Relaxed structures: Bi3SbSe3Te3

One point defect at a time was put into Bi3SbSe3Te3: Sb-on-Bi antisite (site 1 of 3); F interstitial. The perfect cell has 30 atoms. Its lattice was held, and the atoms relaxed.

Bi3SbSe3Te3 (Cm), relaxed in r2SCAN+D3(BJ):
{"group": "Cm", "cell": {"a": 7.345, "b": 4.241, "c": 20.228, "beta": 96.95}, "sites": [["Bi", "2a", 0.1964, 0.5, 0.0904], ["Bi", "2a", 0.299, 0.5, 0.3964], ["Bi", "2a", 0.3008, 0, 0.9028], ["Sb", "2a", 0.2006, 0, 0.6014], ["Se", "2a", 0.1072, 0, 0.3212], ["Se", "2a", 0.1091, 0.5, 0.8274], ["Se", "2a", 0.4984, 0.5, 0.9951], ["Te", "2a", 0.0003, 0.5, 0.5004], ["Te", "2a", 0.3928, 0, 0.1789], ["Te", "2a", 0.3956, 0.5, 0.686]]}

Bi3SbSe3Te3 (Cm), relaxed in rVV10:
{"group": "Cm", "cell": {"a": 7.514, "b": 4.338, "c": 20.03, "beta": 97.18}, "sites": [["Bi", "2a", 0.1994, 0.5, 0.0992], ["Bi", "2a", 0.2023, 0, 0.6064], ["Bi", "2a", 0.3027, 0, 0.9073], ["Sb", "2a", 0.2985, 0.5, 0.3954], ["Se", "2a", 0.0018, 0, 0.0051], ["Se", "2a", 0.3922, 0, 0.1771], ["Se", "2a", 0.3949, 0.5, 0.684], ["Te", "2a", 0.0002, 0.5, 0.5003], ["Te", "2a", 0.1026, 0, 0.3086], ["Te", "2a", 0.1055, 0.5, 0.8167]]}

Bi3SbSe3Te3 (Cm), relaxed in r2SCAN+rVV10:
{"group": "Cm", "cell": {"a": 7.349, "b": 4.243, "c": 20.223, "beta": 96.96}, "sites": [["Bi", "2a", 0.1965, 0.5, 0.0904], ["Bi", "2a", 0.2988, 0.5, 0.3963], ["Bi", "2a", 0.3012, 0, 0.9028], ["Sb", "2a", 0.2005, 0, 0.6015], ["Se", "2a", 0.1069, 0, 0.3209], ["Se", "2a", 0.1092, 0.5, 0.8273], ["Se", "2a", 0.4983, 0.5, 0.9951], ["Te", "2a", 0.0001, 0.5, 0.5003], ["Te", "2a", 0.3929, 0, 0.1791], ["Te", "2a", 0.3955, 0.5, 0.6863]]}

A neutral Sb-on-Bi antisite (site 1 of 3) in Bi3SbSe3Te3 (Cm), 30-atom cell, relaxed in r2SCAN+D3(BJ):
30
Lattice="0 7.3452 0 -6.3611 3.6726 0 -2.1204 1.2242 20.0797" pbc="T T T"
Bi -2.121 1.225 1.775
Bi -6.362 8.57 1.775
Sb -4.243 4.898 1.887
Te -4.241 2.509 3.563
Te -6.309 6.091 3.564
Te -2.173 6.091 3.563
Se -2.113 3.668 6.44
Se -4.242 7.355 6.44
Se -6.37 11.014 6.44
Bi -4.242 4.897 7.946
Bi -2.12 1.225 7.955
Bi -6.362 8.569 7.955
Te -4.241 2.453 10.039
Te -6.358 6.119 10.038
Te -2.124 6.119 10.039
Sb -2.121 3.673 12.072
Sb -4.24 7.346 12.072
Sb -6.362 11.017 12.072
Te -2.12 1.223 13.772
Te -4.24 4.896 13.771
Te -6.36 8.57 13.772
Se -4.24 2.448 16.634
Se -6.36 6.12 16.637
Se -2.12 6.12 16.634
Bi -4.235 7.346 18.15
Bi -6.359 11.012 18.15
Bi -2.123 3.674 18.15
Se -4.23 4.89 20.003
Se -6.361 8.581 20.004
Se -2.131 8.564 20.004

A neutral Sb-on-Bi antisite (site 1 of 3) in Bi3SbSe3Te3 (Cm), 30-atom cell, relaxed in rVV10:
30
Lattice="0 7.5144 0 -6.5076 3.7572 0 -2.1692 1.2524 19.8732" pbc="T T T"
Bi -2.171 1.253 1.811
Bi -6.51 8.768 1.811
Sb -4.341 5.011 1.906
Te -4.339 2.558 3.618
Te -6.462 6.236 3.619
Te -2.215 6.236 3.618
Se -2.16 3.752 6.27
Se -4.34 7.527 6.27
Se -6.519 11.267 6.27
Bi -2.169 1.253 7.817
Bi -4.34 5.01 7.808
Bi -6.508 8.767 7.817
Te -4.339 2.51 9.924
Te -6.503 6.259 9.924
Te -2.174 6.26 9.924
Sb -2.17 3.757 12.014
Sb -4.337 7.515 12.014
Sb -6.508 11.27 12.014
Te -2.167 1.251 13.74
Te -4.337 5.009 13.738
Te -6.506 8.765 13.74
Se -4.338 2.504 16.37
Se -6.506 6.261 16.373
Se -2.169 6.262 16.37
Bi -2.171 3.758 17.921
Bi -4.332 7.515 17.92
Bi -6.505 11.265 17.92
Se -4.333 5.006 19.789
Se -6.509 8.772 19.791
Se -2.175 8.765 19.791

A neutral Sb-on-Bi antisite (site 1 of 3) in Bi3SbSe3Te3 (Cm), 30-atom cell, relaxed in r2SCAN+rVV10:
30
Lattice="0 7.3489 0 -6.3644 3.6745 0 -2.1215 1.2248 20.0746" pbc="T T T"
Bi -2.123 1.225 1.775
Bi -6.366 8.574 1.775
Sb -4.245 4.9 1.886
Te -4.243 2.509 3.567
Te -6.314 6.095 3.567
Te -2.173 6.095 3.567
Se -2.114 3.67 6.433
Se -4.244 7.358 6.433
Se -6.373 11.019 6.433
Bi -4.244 4.9 7.941
Bi -2.121 1.225 7.951
Bi -6.365 8.573 7.951
Te -4.243 2.454 10.036
Te -6.361 6.122 10.036
Te -2.125 6.122 10.036
Sb -2.122 3.675 12.072
Sb -4.243 7.35 12.072
Sb -6.365 11.023 12.072
Te -2.121 1.224 13.776
Te -4.242 4.899 13.774
Te -6.364 8.574 13.776
Se -4.242 2.449 16.626
Se -6.363 6.123 16.627
Se -2.121 6.124 16.626
Bi -2.123 3.676 18.144
Bi -4.237 7.35 18.144
Bi -6.362 11.018 18.144
Se -4.233 4.893 19.997
Se -6.365 8.585 19.998
Se -2.131 8.569 19.998

A neutral F interstitial in Bi3SbSe3Te3 (Cm), 30-atom cell, spin-polarized, relaxed in r2SCAN+D3(BJ):
31
Lattice="0 7.3452 0 -6.3611 3.6726 0 -2.1204 1.2242 20.0797" pbc="T T T"
Bi -6.362 8.57 1.707
Bi -2.122 8.569 1.707
Bi -4.241 4.897 1.767
Te -6.388 6.137 3.478
Te -2.093 6.137 3.479
Te -4.241 9.762 3.479
F -4.245 4.899 5.288
Se -1.867 3.526 6.549
Se -4.242 7.64 6.553
Se -6.617 10.871 6.553
Bi -4.242 4.897 7.377
Bi -2.121 1.225 8.168
Bi -6.362 8.569 8.168
Te -4.241 2.524 10.202
Te -6.291 6.08 10.2
Te -2.186 6.083 10.202
Sb -2.09 3.655 12.146
Sb -4.239 7.377 12.15
Sb -6.388 11 12.15
Te -4.237 4.895 13.825
Te -2.119 1.224 13.864
Te -6.361 8.568 13.864
Se -4.241 2.449 16.542
Se -6.361 6.121 16.539
Se -2.121 6.12 16.542
Bi -6.36 3.673 18.061
Bi -2.119 3.672 18.064
Bi -4.241 7.344 18.061
Se -2.112 1.23 19.881
Se -4.25 4.902 19.88
Se -6.362 8.56 19.881

A neutral F interstitial in Bi3SbSe3Te3 (Cm), 30-atom cell, spin-polarized, relaxed in rVV10:
31
Lattice="0 7.5144 0 -6.5076 3.7572 0 -2.1692 1.2524 19.8732" pbc="T T T"
Bi -4.338 5.009 1.816
Bi -6.507 8.769 1.759
Bi -2.171 8.765 1.759
Te -6.539 6.28 3.546
Te -2.137 6.279 3.548
Te -4.337 9.983 3.548
F -4.345 5.013 5.164
Se -1.943 3.626 6.378
Se -4.342 7.781 6.38
Se -6.74 11.141 6.38
Bi -4.343 5.012 7.334
Bi -2.172 1.254 8.008
Bi -6.511 8.769 8.008
Te -4.339 2.591 10.048
Te -6.426 6.215 10.047
Te -2.244 6.219 10.048
Sb -2.134 3.737 12.056
Sb -4.334 7.547 12.061
Sb -6.534 11.252 12.061
Te -2.165 1.253 13.797
Te -4.332 5.006 13.754
Te -6.506 8.762 13.797
Se -4.341 2.508 16.303
Se -6.507 6.262 16.301
Se -2.173 6.262 16.303
Bi -6.506 3.756 17.861
Bi -2.169 3.757 17.864
Bi -4.336 7.514 17.861
Se -2.16 1.26 19.693
Se -4.351 5.017 19.691
Se -6.51 8.755 19.693

A neutral F interstitial in Bi3SbSe3Te3 (Cm), 30-atom cell, spin-polarized, relaxed in r2SCAN+rVV10:
31
Lattice="0 7.3489 0 -6.3644 3.6745 0 -2.1215 1.2248 20.0746" pbc="T T T"
Bi -6.365 8.575 1.712
Bi -2.123 8.574 1.712
Bi -4.243 4.899 1.77
Te -6.39 6.139 3.486
Te -2.095 6.139 3.486
Te -4.243 9.769 3.486
F -4.247 4.902 5.285
Se -1.869 3.529 6.538
Se -4.244 7.643 6.542
Se -6.62 10.877 6.542
Bi -4.244 4.9 7.375
Bi -2.122 1.226 8.159
Bi -6.366 8.574 8.159
Te -4.244 2.527 10.193
Te -6.294 6.083 10.192
Te -2.188 6.086 10.193
Sb -2.091 3.657 12.141
Sb -4.242 7.382 12.144
Sb -6.392 11.006 12.144
Te -4.239 4.897 13.823
Te -2.12 1.225 13.862
Te -6.364 8.573 13.862
Se -4.243 2.451 16.538
Se -6.364 6.124 16.535
Se -2.122 6.123 16.538
Bi -6.363 3.675 18.061
Bi -2.12 3.673 18.063
Bi -4.243 7.348 18.061
Se -2.114 1.23 19.881
Se -4.252 4.904 19.88
Se -6.365 8.565 19.881
